Relaxed structures: TiSn3Se8

In TiSn3Se8, one Sn atom in 9 (site 2 of 2) was replaced by In, Sb or Bi. All runs used one cell of 36 atoms, in which the atoms and the lattice relaxed.

TiSn3Se8 (P-3m1), relaxed in PBE+D3(BJ) (GPAW):
{"group": "P-3m1", "cell": {"a": 3.761, "c": 23.754}, "sites": [["Se", "2d", "1/3", "2/3", 0.0681], ["Se", "2d", "1/3", "2/3", 0.3246], ["Se", "2d", "1/3", "2/3", 0.5604], ["Se", "2d", "1/3", "2/3", 0.8116], ["Sn", "1a", 0, 0, 0], ["Sn", "2c", 0, 0, 0.2565], ["Ti", "1b", 0, 0, 0.5]]}

TiSn3Se8 (P-3m1), relaxed in LDA (CP2K):
{"group": "P-3m1", "cell": {"a": 3.731, "c": 23.494}, "sites": [["Se", "2d", "1/3", "2/3", 0.189], ["Se", "2d", "1/3", "2/3", 0.4398], ["Se", "2d", "1/3", "2/3", 0.6755], ["Se", "2d", "1/3", "2/3", 0.9322], ["Sn", "1a", 0, 0, 0], ["Sn", "2c", 0, 0, 0.2567], ["Ti", "1b", 0, 0, 0.5]]}

In substituting for Sn (site 2 of 2) in TiSn3Se8 (P-3m1), 1 in 9, relaxed in PBE+D3(BJ) (GPAW):
{"group": "P-31m", "cell": {"a": 6.525, "c": 23.384}, "sites": [["In", "1a", 0, 0, 0], ["Se", "6k", 0, 0.3321, 0.1855], ["Se", "6k", 0, 0.3333, 0.4389], ["Se", "6k", 0, 0.3343, 0.6763], ["Se", "6k", 0, 0.3375, 0.9307], ["Sn", "2c", "1/3", "2/3", 0], ["Sn", "2e", 0, 0, 0.2548], ["Sn", "4h", "1/3", "2/3", 0.2542], ["Ti", "1b", 0, 0, 0.5], ["Ti", "2d", "1/3", "2/3", 0.5]]}

In substituting for Sn (site 2 of 2) in TiSn3Se8 (P-3m1), 1 in 9, relaxed in LDA (CP2K):
{"group": "P-31m", "cell": {"a": 6.477, "c": 23.097}, "sites": [["In", "1a", 0, 0, 0], ["Se", "6k", 0, 0.3321, 0.1854], ["Se", "6k", 0, 0.3334, 0.439], ["Se", "6k", 0, 0.3343, 0.6768], ["Se", "6k", 0, 0.3378, 0.9309], ["Sn", "2c", "1/3", "2/3", 0], ["Sn", "2e", 0, 0, 0.2545], ["Sn", "4h", "1/3", "2/3", 0.2539], ["Ti", "1b", 0, 0, 0.5], ["Ti", "2d", "1/3", "2/3", 0.5]]}

Sb substituting for Sn (site 2 of 2) in TiSn3Se8 (P-3m1), 1 in 9, relaxed in PBE+D3(BJ) (GPAW):
{"group": "P-31m", "cell": {"a": 6.514, "c": 23.861}, "sites": [["Sb", "1a", 0, 0, 0], ["Se", "6k", 0, 0.3333, 0.4398], ["Se", "6k", 0, 0.3334, 0.1878], ["Se", "6k", 0, 0.3337, 0.6765], ["Se", "6k", 0, 0.3386, 0.9312], ["Sn", "2c", "1/3", "2/3", 0], ["Sn", "2e", 0, 0, 0.2558], ["Sn", "4h", "1/3", "2/3", 0.2556], ["Ti", "1b", 0, 0, 0.5], ["Ti", "2d", "1/3", "2/3", 0.5]]}

Sb substituting for Sn (site 2 of 2) in TiSn3Se8 (P-3m1), 1 in 9, relaxed in LDA (CP2K):
{"group": "P-31m", "cell": {"a": 6.47, "c": 23.494}, "sites": [["Sb", "1a", 0, 0, 0], ["Se", "6k", 0, 0.333, 0.1896], ["Se", "6k", 0, 0.3333, 0.4399], ["Se", "6k", 0, 0.334, 0.6748], ["Se", "6k", 0, 0.3414, 0.9311], ["Sn", "2c", "1/3", "2/3", 0], ["Sn", "2e", 0, 0, 0.2576], ["Sn", "4h", "1/3", "2/3", 0.2572], ["Ti", "1b", 0, 0, 0.5], ["Ti", "2d", "1/3", "2/3", 0.5]]}

Bi substituting for Sn (site 2 of 2) in TiSn3Se8 (P-3m1), 1 in 9, relaxed in PBE+D3(BJ) (GPAW):
{"group": "P-31m", "cell": {"a": 6.544, "c": 23.687}, "sites": [["Bi", "1a", 0, 0, 0], ["Se", "6k", 0, 0.3314, 0.1892], ["Se", "6k", 0, 0.3333, 0.4398], ["Se", "6k", 0, 0.335, 0.6745], ["Se", "6k", 0, 0.3519, 0.9296], ["Sn", "2c", "1/3", "2/3", 0], ["Sn", "2e", 0, 0, 0.2579], ["Sn", "4h", "1/3", "2/3", 0.2568], ["Ti", "1b", 0, 0, 0.5], ["Ti", "2d", "1/3", "2/3", 0.5]]}

Bi substituting for Sn (site 2 of 2) in TiSn3Se8 (P-3m1), 1 in 9, relaxed in LDA (CP2K):
{"group": "P-31m", "cell": {"a": 6.494, "c": 23.425}, "sites": [["Bi", "1a", 0, 0, 0], ["Se", "6k", 0, 0.3316, 0.1902], ["Se", "6k", 0, 0.3333, 0.44], ["Se", "6k", 0, 0.3348, 0.6741], ["Se", "6k", 0, 0.3528, 0.9299], ["Sn", "2c", "1/3", "2/3", 0], ["Sn", "2e", 0, 0, 0.2585], ["Sn", "4h", "1/3", "2/3", 0.2575], ["Ti", "1b", 0, 0, 0.5], ["Ti", "2d", "1/3", "2/3", 0.5]]}
